Relaxed structures: Ni2GeO6

In Ni2GeO6, a fraction x of the Ni atoms was replaced by Pt. Every composition used one cell of 9 atoms with 2 of these sites, and the atoms and the lattice relaxed.

Ni2GeO6 (C2/m), relaxed in LDA+U (VASP):
{"group": "C2/m", "cell": {"a": 11.556, "b": 2.767, "c": 5.5, "beta": 101.49}, "sites": [["Ge", "2a", 0, 0, 0], ["Ni", "4i", 0.168, 0.5, 0.3385], ["O", "4i", 0.0073, 0.5, 0.2348], ["O", "4i", 0.1667, 0, 0.1203], ["O", "4i", 0.1737, 0, 0.5573]]}

NiPtGeO6 (Cm), relaxed in rVV10 (our DFT code):
{"group": "Cm", "cell": {"a": 12.073, "b": 2.992, "c": 5.667, "beta": 97.06}, "sites": [["Ge", "2a", 0.0034, 0, 0.0107], ["Ni", "2a", 0.1634, 0.5, 0.3276], ["O", "2a", 0.001, 0.5, 0.7807], ["O", "2a", 0.0064, 0.5, 0.2371], ["O", "2a", 0.162, 0, 0.1118], ["O", "2a", 0.1668, 0, 0.5472], ["O", "2a", 0.3216, 0.5, 0.4157], ["O", "2a", 0.3418, 0.5, 0.9076], ["Pt", "2a", 0.3335, 0, 0.6616]]}

NiPtGeO6 (Cm), relaxed in LDA+U (VASP):
{"group": "Cm", "cell": {"a": 11.731, "b": 2.9, "c": 5.581, "beta": 97.96}, "sites": [["Ge", "2a", 0.4959, 0.5, 0.9866], ["Ni", "2a", 0.3365, 0, 0.6728], ["O", "2a", 0.1587, 0, 0.0945], ["O", "2a", 0.1802, 0, 0.5868], ["O", "2a", 0.3345, 0.5, 0.4606], ["O", "2a", 0.3363, 0.5, 0.8808], ["O", "2a", 0.4922, 0, 0.762], ["O", "2a", 0.4986, 0, 0.2152], ["Pt", "2a", 0.1672, 0.5, 0.3407]]}
